Monoclinic YScAl2N4 from first principles

YScAl2N4 was modelled from YScIn2N4 (Pmm2; itself made from ScN by substitution) by replacing In by Al, then rearranging the Y and Al atoms into a pattern of space group C2.

How was it computed?
Quantum ESPRESSO relaxed the cell in PBEsol, with GBRV 1.5 ultrasoft PBEsol pseudopotentials, cutoffs of 40 Ry for the orbitals and 320 Ry for the density, and Gaussian smearing of 0.02 eV. That geometry also served for the hybrid PBEsol0 (VASP).

Computing times, on virtual CPUs of a shared server
Method | k-points | One run
PBEsol (Quantum ESPRESSO) | 6×6×6 | 2.5 min on 8 CPUs
r2SCAN (VASP) | 6×6×6 | not given
PBEsol0 (VASP) | 3×3×3 | not given
One run is the wall time to compute the 16-atom cell from scratch, at fixed geometry with those k-points, plus any analysis of its bands, orbitals and charges, which differs between methods.

What does the calculation predict?
Property | PBEsol | PBEsol0
Band gap (eV) | 0.90 | 2.72
Formation energy (eV/atom) | −1.481 | n/a
Volume per atom (Å³) | 10.71 | n/a
Harmonic-mean hole mass (m_e) | 0.41 | n/a

In PBEsol the gap is direct in this ordered cell; the valence edge is mainly N p; the conduction edge is mainly Sc d and Y d.

What is known of its stability?
At 0 K, the machine-learned potential SevenNet-0 finds it unstable, with imaginary vibration at the zone centre (down to 82i cm⁻¹). In PBEsol another ordering, of space group Pmm2, lies 14 meV/atom lower.

Where are the atoms?
The crystal is monoclinic (C2). Its primitive cell in POSCAR format:
YScAl2N4
1.0
-3.1309 4.3359 0
-3.1358 -4.339 0
3.1334 0.0015 6.3062
N Sc Y Al
8 2 2 4
Direct
0.2764 0.7401 0.9964
0.72 0.2563 0.9964
0.1343 0.1341 0.7385
0.6041 0.6043 0.7385
0.5151 0.0072 0.5016
0.9865 0.4944 0.5016
0.8658 0.9008 0.2752
0.4094 0.3744 0.2752
0.3724 0.8724 0.7448
0.869 0.369 0.738
0.0009 0.0009 0.0017
0.1269 0.6269 0.2537
0.4876 0.4876 0.9752
0.2552 0.2552 0.5104
0.7429 0.7429 0.4858
0.6335 0.1335 0.2671